Orthorhombic Y2ZnAl from first principles

This crystal was modelled from Y2ZnAl (Fm-3m) by relaxing it anew from a structure of space group Amm2.

Structure relaxed by r2SCAN in our DFT code. Relaxed separately: PBEsol (our DFT code).

Computing times, on virtual CPUs of a shared AMD EPYC server
Method | k-points | One run
r2SCAN (our DFT code) | 9×11×11 | 73 s on 1 CPU
PBEsol (our DFT code) | 9×11×11 | 58 s on 1 CPU
SCAN (VASP) | 9×11×11 | not given
HSE06 (our DFT code) | 7×9×9 | 49 s on 4 CPUs
One run is the wall time to compute the 4-atom cell from scratch, at fixed geometry with those k-points, plus any analysis of its bands, orbitals and charges, which differs between methods.

The plasma energy is the unscreened one, from the bands' slopes on the Fermi surface, which was sampled on a fine grid of its own, and not on the k-mesh. It is not the plasmon's energy, which is shifted by transitions between bands. Among metals that have been measured, Drude fits to optical data mostly come within 10% of such values for simple and noble metals. They are up to about 40% lower for transition metals and their compounds, and lower still for strongly correlated ones. The mean over directions is a root mean square. The product ρλ of resistivity and mean free path follows from the Fermi surface alone, which was sampled on a fine grid of its own, and not on the k-mesh. It assumes one mean free path λ for all electrons, and gives neither ρ nor λ by itself. The smaller it is, the less resistivity a thin film's or wire's surfaces add. As a guide to real films it is rough: among metals that have been measured, fits to resistivity against thickness match it for some, and are larger for most, at times tenfold. The mean over directions is a harmonic one.

Method | Formation energy (eV/atom) | Volume per atom (Å³) | Drude plasma energy (mean over directions), in eV | Resistivity times mean free path, ρλ (mean over directions), in 10⁻¹⁶ Ω m²
r2SCAN | −0.422 | 24.18 | 3.09 | 19.3
PBEsol | −0.365 | 23.18 | 2.96 | 18.1

It has no band gap in r2SCAN, and the states at the Fermi level are mainly Y d. It has none in HSE06 either.

At 0 K, PBEsol finds an imaginary vibration in a supercell of 192 atoms, which may only come from too few k-points. In r2SCAN another structure, of space group P4/mmm, lies 28 meV/atom lower.

The crystal is orthorhombic (Amm2). Its primitive cell in fractional coordinates:
a, b, c = 4.39, 6.037, 6.037 Å; α, β, γ = 37.2°, 90°, 90°
Al 0.5 0.4136 0.4136
Zn 0 0.2775 0.2775
Y 0 0.9966 0.9966
Y 0.5 0.697 0.697